Computed properties of Au2AgGa (I4/mmm)

Au2AgGa was built from Pt2CuGa (I4/mmm) by replacing Cu by Ag, then replacing Pt by Au.

r2SCAN: meta-GGA DFT (our DFT code), gave the structure
HSE06: hybrid DFT (our DFT code), relaxed for itself
PBEsol: plane-wave DFT (our DFT code), relaxed for itself
PET-OMat-S: machine-learned potential, relaxed for itself

Computing times, on virtual CPUs of a shared AMD EPYC server
Method | k-points | One run
r2SCAN (our DFT code) | 13×13×13 | 58 s on 1 CPU
r2SCAN (VASP) | 13×13×13 | not given
PBEsol (our DFT code) | 13×13×13 | 44 s on 1 CPU
MS2 (GPAW) | 13×13×13 | not given
r2SCAN-L (VASP) | 13×13×13 | not given
HSE06 (our DFT code) | 11×11×11 | 41 s on 12 CPUs
HSE03+SOC (our DFT code) | 11×11×11 | 2.3 min on 16 CPUs
PET-OMat-S | n/a | under 1 s on 1 CPU
One run is the wall time to compute the 4-atom cell from scratch, at fixed geometry with those k-points, plus any analysis of its bands, orbitals and charges, which differs between methods.

A machine-learned potential finds that this structure, once disturbed, distorts and gains at least 15 meV per atom. The Fermi velocity is from interpolated bands, which at times puts it 10 to 20% too low. HSE06 tends to make a metal's bands too wide and its moments too large, so a GGA is often nearer to measurement. The density of states is a broadened average over interpolated bands, and can be 20% or more from the value at the Fermi level itself.

Property | r2SCAN | HSE06 | PBEsol | PET-OMat-S
Formation energy (eV/atom) | −0.060 | −0.087 | −0.102 | −0.100
Volume per atom (Å³) | 17.07 | 17.20 | 16.62 | 17.67
Density of states at E_F (states/eV per atom) | 0.33 | 0.29 | 0.34 | n/a
Highest phonon at Γ (cm⁻¹) | 153 | 153 | 160 | 137
Mean Fermi velocity (10⁵ m/s) | 10.9 | 12.1 | 9.5 | n/a

It has no band gap in r2SCAN. It has none in HSE06 or HSE03+SOC either.

At 0 K, r2SCAN finds no imaginary vibration at the zone centre, though PBEsol finds it unstable against strain.

The crystal is tetragonal (I4/mmm). Its primitive cell in fractional coordinates:
a, b, c = 4.938, 4.938, 4.938 Å; α, β, γ = 130.36°, 130.36°, 72.83°
Ag 0 0 0
Ga 0.5 0.5 0
Au 0.75 0.25 0.5
Au 0.25 0.75 0.5